Relaxed structures: AlB2N3

Hydrostatic pressure was applied to AlB2N3. The atoms and the lattice relaxed at each pressure.

AlB2N3 (Fmm2), unstable to distortion according to a learned potential, relaxed in LDA (our DFT code):
{"group": "Fmm2", "cell": {"a": 6.167, "b": 8.095, "c": 4.647}, "sites": [["Al", "4a", 0, 0, 0.3312], ["B", "8c", 0, 0.1678, 0.8338], ["N", "4a", 0, 0, 0.7165], ["N", "8c", 0, 0.1911, 0.1423]]}

AlB2N3 (Fmm2), at 1 GPa, relaxed in r2SCAN+rVV10 (our DFT code):
{"group": "Fmm2", "cell": {"a": 6.208, "b": 8.122, "c": 4.662}, "sites": [["Al", "4a", 0, 0, 0.3313], ["B", "8c", 0, 0.1679, 0.8338], ["N", "4a", 0, 0, 0.7154], ["N", "8c", 0, 0.1906, 0.1428]]}

AlB2N3 (Fmm2), at 1 GPa, relaxed in rVV10 (Quantum ESPRESSO):
{"group": "Fmm2", "cell": {"a": 6.359, "b": 8.187, "c": 4.704}, "sites": [["Al", "4a", 0, 0, 0.3315], ["B", "8c", 0, 0.1678, 0.8338], ["N", "4a", 0, 0, 0.7158], ["N", "8c", 0, 0.1909, 0.1425]]}

AlB2N3 (Fmm2), at 1 GPa, relaxed in LDA (our DFT code):
{"group": "Fmm2", "cell": {"a": 6.026, "b": 8.094, "c": 4.641}, "sites": [["Al", "4a", 0, 0, 0.3309], ["B", "8c", 0, 0.1679, 0.8339], ["N", "4a", 0, 0, 0.7167], ["N", "8c", 0, 0.1912, 0.1423]]}

AlB2N3 (Fmm2), at 2 GPa, relaxed in r2SCAN+rVV10 (our DFT code):
{"group": "Fmm2", "cell": {"a": 6.093, "b": 8.119, "c": 4.655}, "sites": [["Al", "4a", 0, 0, 0.331], ["B", "8c", 0, 0.168, 0.8339], ["N", "4a", 0, 0, 0.7156], ["N", "8c", 0, 0.1906, 0.1428]]}

AlB2N3 (Fmm2), at 2 GPa, relaxed in rVV10 (Quantum ESPRESSO):
{"group": "Fmm2", "cell": {"a": 6.236, "b": 8.183, "c": 4.697}, "sites": [["Al", "4a", 0, 0, 0.3313], ["B", "8c", 0, 0.1679, 0.8338], ["N", "4a", 0, 0, 0.716], ["N", "8c", 0, 0.1909, 0.1425]]}

AlB2N3 (Fmm2), at 2 GPa, relaxed in LDA (our DFT code):
{"group": "Fmm2", "cell": {"a": 5.915, "b": 8.093, "c": 4.634}, "sites": [["Al", "4a", 0, 0, 0.3305], ["B", "8c", 0, 0.168, 0.8339], ["N", "4a", 0, 0, 0.7169], ["N", "8c", 0, 0.1912, 0.1423]]}

AlB2N3 (Fmm2), at 3 GPa, relaxed in r2SCAN+rVV10 (our DFT code):
{"group": "Fmm2", "cell": {"a": 5.997, "b": 8.117, "c": 4.649}, "sites": [["Al", "4a", 0, 0, 0.3307], ["B", "8c", 0, 0.1681, 0.8339], ["N", "4a", 0, 0, 0.7158], ["N", "8c", 0, 0.1906, 0.1428]]}

AlB2N3 (Fmm2), at 3 GPa, relaxed in rVV10 (Quantum ESPRESSO):
{"group": "Fmm2", "cell": {"a": 6.134, "b": 8.18, "c": 4.691}, "sites": [["Al", "4a", 0, 0, 0.331], ["B", "8c", 0, 0.168, 0.8339], ["N", "4a", 0, 0, 0.7162], ["N", "8c", 0, 0.1909, 0.1425]]}

AlB2N3 (Fmm2), at 3 GPa, relaxed in LDA (our DFT code):
{"group": "Fmm2", "cell": {"a": 5.823, "b": 8.092, "c": 4.628}, "sites": [["Al", "4a", 0, 0, 0.3302], ["B", "8c", 0, 0.1681, 0.8339], ["N", "4a", 0, 0, 0.7171], ["N", "8c", 0, 0.1912, 0.1423]]}
